Relaxed structures: Pt2CuAl

In Pt2CuAl, one Cu atom in 8 was replaced by Li, Mn or Co. All runs used one cell of 32 atoms, in which the atoms and the lattice relaxed.

Pt2CuAl (P4/mmm), relaxed in PBEsol (our DFT code):
{"group": "P4/mmm", "cell": {"a": 3.943, "c": 3.501}, "sites": [["Al", "1c", 0.5, 0.5, 0], ["Cu", "1a", 0, 0, 0], ["Pt", "2e", 0, 0.5, 0.5]]}

Li substituting for Cu in Pt2CuAl (P4/mmm), 1 in 8, relaxed in PBEsol (our DFT code):
{"group": "I4/mmm", "cell": {"a": 7.903, "c": 13.919}, "sites": [["Al", "8f", 0.25, 0.25, 0.25], ["Al", "8h", 0.2496, 0.2496, 0.5], ["Cu", "2b", 0, 0, 0.5], ["Cu", "4c", 0, 0.5, 0], ["Cu", "4d", 0, 0.5, 0.25], ["Cu", "4e", 0, 0, 0.2489], ["Li", "2a", 0, 0, 0], ["Pt", "16n", 0, 0.2497, 0.3748], ["Pt", "16n", 0, 0.2498, 0.1241]]}

Li substituting for Cu in Pt2CuAl (P4/mmm), 1 in 8, relaxed in SG4 (VASP):
{"group": "I4/mmm", "cell": {"a": 7.896, "c": 13.917}, "sites": [["Al", "8f", 0.25, 0.25, 0.25], ["Al", "8h", 0.2496, 0.2496, 0.5], ["Cu", "2b", 0, 0, 0.5], ["Cu", "4c", 0, 0.5, 0], ["Cu", "4d", 0, 0.5, 0.25], ["Cu", "4e", 0, 0, 0.2489], ["Li", "2a", 0, 0, 0], ["Pt", "16n", 0, 0.2498, 0.3748], ["Pt", "16n", 0, 0.2498, 0.1241]]}

Mn substituting for Cu in Pt2CuAl (P4/mmm), 1 in 8, spin-polarized, relaxed in PBEsol (our DFT code):
{"group": "I4/mmm", "cell": {"a": 7.895, "c": 14.05}, "sites": [["Al", "8f", 0.25, 0.25, 0.25], ["Al", "8h", 0.2464, 0.2464, 0.5], ["Cu", "2b", 0, 0, 0.5], ["Cu", "4c", 0, 0.5, 0], ["Cu", "4d", 0, 0.5, 0.25], ["Cu", "4e", 0, 0, 0.2493], ["Mn", "2a", 0, 0, 0], ["Pt", "16n", 0, 0.2499, 0.3743], ["Pt", "16n", 0, 0.2509, 0.1244]]}

Co substituting for Cu in Pt2CuAl (P4/mmm), 1 in 8, spin-polarized, relaxed in PBEsol (our DFT code):
{"group": "I4/mmm", "cell": {"a": 7.859, "c": 14.086}, "sites": [["Al", "8f", 0.25, 0.25, 0.25], ["Al", "8h", 0.2472, 0.2472, 0], ["Co", "2a", 0, 0, 0], ["Cu", "2b", 0, 0, 0.5], ["Cu", "4c", 0, 0.5, 0], ["Cu", "4d", 0, 0.5, 0.25], ["Cu", "4e", 0, 0, 0.2511], ["Pt", "16n", 0, 0.2493, 0.1254], ["Pt", "16n", 0, 0.2504, 0.3756]]}
